Relaxed structures: AgAsO3

In AgAsO3, a fraction x of the As atoms was replaced by Bi. Every composition used one cell of 10 atoms with 2 of these sites, and the atoms and the lattice relaxed.

AgAsO3 (C2/m), relaxed in GAM (VASP):
{"group": "C2/m", "cell": {"a": 5.07, "b": 8.589, "c": 6.455, "beta": 112.37}, "sites": [["Ag", "4i", 0.2028, 0, 0.4034], ["As", "4g", 0, 0.3304, 0], ["O", "4i", 0.1905, 0.5, 0.1773], ["O", "8j", 0.2206, 0.3061, 0.8263]]}

AgAsO3 (C2/m), relaxed in HISS (our DFT code):
{"group": "C2/m", "cell": {"a": 4.955, "b": 8.365, "c": 6.268, "beta": 112.33}, "sites": [["Ag", "4i", 0.2046, 0, 0.4082], ["As", "4g", 0, 0.3304, 0], ["O", "4i", 0.1917, 0.5, 0.1777], ["O", "8j", 0.2229, 0.308, 0.8269]]}

AgAsO3 (C2/m), relaxed in AM05 (SIESTA):
{"group": "C2/m", "cell": {"a": 5.098, "b": 8.669, "c": 6.186, "beta": 113.54}, "sites": [["Ag", "4i", 0.2076, 0, 0.4067], ["As", "4g", 0, 0.3296, 0], ["O", "4i", 0.2025, 0.5, 0.1895], ["O", "8j", 0.2113, 0.306, 0.8098]]}

Ag2BiAsO6 (C2), relaxed in PBEsol (our DFT code):
{"group": "C2", "cell": {"a": 5.393, "b": 9.253, "c": 6.071, "beta": 116.29}, "sites": [["Ag", "4c", 0.2113, 0, 0.3956], ["As", "2a", 0, 0.6705, 0], ["Bi", "2a", 0, 0.3305, 0], ["O", "4c", 0.1811, 0.6796, 0.8013], ["O", "4c", 0.2195, 0.5177, 0.2039], ["O", "4c", 0.2373, 0.3021, 0.7986]]}

Ag2BiAsO6 (C2), relaxed in GAM (VASP):
{"group": "C2", "cell": {"a": 5.488, "b": 9.313, "c": 6.365, "beta": 114.76}, "sites": [["Ag", "4c", 0.2033, 0.0016, 0.3966], ["As", "2a", 0, 0.6702, 0], ["Bi", "2a", 0, 0.3299, 0], ["O", "4c", 0.1866, 0.681, 0.8125], ["O", "4c", 0.2047, 0.5173, 0.1941], ["O", "4c", 0.2442, 0.3001, 0.8104]]}

Ag2BiAsO6 (C2), relaxed in HISS (our DFT code):
{"group": "C2", "cell": {"a": 5.311, "b": 9.004, "c": 6.206, "beta": 113.94}, "sites": [["Ag", "4c", 0.2052, 0.0012, 0.4036], ["As", "2a", 0, 0.6696, 0], ["Bi", "2a", 0, 0.3299, 0], ["O", "4c", 0.1938, 0.6811, 0.8155], ["O", "4c", 0.2016, 0.5159, 0.1903], ["O", "4c", 0.2459, 0.3021, 0.8143]]}

Ag2BiAsO6 (C2), relaxed in AM05 (SIESTA):
{"group": "C2", "cell": {"a": 5.511, "b": 9.407, "c": 5.973, "beta": 115.85}, "sites": [["Ag", "4c", 0.1754, 0.9988, 0.3826], ["As", "2a", 0, 0.3292, 0], ["Bi", "2a", 0, 0.67, 0], ["O", "4c", 0.0152, 0.4826, 0.7873], ["O", "4c", 0.0635, 0.1992, 0.79], ["O", "4c", 0.1249, 0.8198, 0.7918]]}

AgBiO3 (C2/m), relaxed in GAM (VASP):
{"group": "C2/m", "cell": {"a": 5.849, "b": 9.963, "c": 6.403, "beta": 116.88}, "sites": [["Ag", "4i", 0.1991, 0, 0.38], ["Bi", "4g", 0, 0.3303, 0], ["O", "4i", 0.2179, 0.5, 0.2161], ["O", "8j", 0.2102, 0.3137, 0.7964]]}

AgBiO3 (C2/m), relaxed in HISS (our DFT code):
{"group": "C2/m", "cell": {"a": 5.627, "b": 9.581, "c": 6.271, "beta": 115.43}, "sites": [["Ag", "4i", 0.2034, 0, 0.3906], ["Bi", "4g", 0, 0.3307, 0], ["O", "4i", 0.2095, 0.5, 0.2071], ["O", "8j", 0.2151, 0.3127, 0.8025]]}
